Tetragonal Ta4WRe from first principles

Ta4WRe was built from Ta4WMo (P4/mmm) by replacing Mo by Re.

Our DFT code relaxed the cell in r2SCAN, with our DFT code's soft PAW datasets, plane waves to 500 eV, Gaussian smearing of 0.1 eV. A copy was also relaxed with the hybrid HSE06 (our DFT code), PBEsol (our DFT code) and the machine-learned potential PET-OMat-S.

Computing times, on virtual CPUs of a shared AMD EPYC server
Method | k-points | One run
r2SCAN (our DFT code) | 12×12×4 | 66 s on 1 CPU
r2SCAN (VASP) | 12×12×4 | not given
PBEsol (our DFT code) | 12×12×4 | 42 s on 1 CPU
r2SCAN+rVV10 (our DFT code) | 12×12×4 | 38 s on 1 CPU
HSE06 (our DFT code) | 10×10×3 | 48 s on 4 CPUs
HSEsol (our DFT code) | 10×10×3 | 42 s on 4 CPUs
PET-OMat-S | n/a | under 1 s on 1 CPU
One run is the wall time to compute the 6-atom cell from scratch, at fixed geometry with those k-points, plus any analysis of its bands, orbitals and charges, which differs between methods.

HSE06 tends to make a metal's bands too wide and its moments too large, so a GGA is often nearer to measurement. The density of states is a broadened average over interpolated bands, and can be 20% or more from the value at the Fermi level itself.

Property | Method and value
Formation energy (eV/atom) | r2SCAN gives −0.240, HSE06 gives −0.283, PBEsol gives −0.206, PET-OMat-S gives −0.214
Volume per atom (Å³) | r2SCAN gives 16.98, HSE06 gives 16.95, PBEsol gives 16.68, PET-OMat-S gives 17.24
Bulk modulus (GPa) | HSE06 gives 253, PBEsol gives 254, PET-OMat-S gives 229
Density of states at E_F (states/eV per atom) | r2SCAN gives 0.63, HSE06 gives 0.54, PBEsol gives 0.65
Shear modulus (GPa) | PBEsol gives 102, PET-OMat-S gives 84
Debye temperature from elasticity (K) | PBEsol gives 309, PET-OMat-S gives 283
Highest phonon at Γ (cm⁻¹) | r2SCAN gives 201, PBEsol gives 202, PET-OMat-S gives 192

It has no band gap in r2SCAN, and the states at the Fermi level are mainly Ta d and W d. It has none in HSE06 or HSEsol either.

At 0 K, r2SCAN finds no imaginary vibration at the zone centre.

The crystal is tetragonal (P4/mmm). Its primitive cell in extended XYZ format, in Å:
6
Lattice="3.2165 0 0 0 3.2165 0 0 0 9.8451" pbc="T T T"
Re 1.608 1.608 4.923
Ta 0 0 3.359
Ta 0 0 6.486
Ta 1.608 1.608 1.592
Ta 1.608 1.608 8.253
W 0 0 0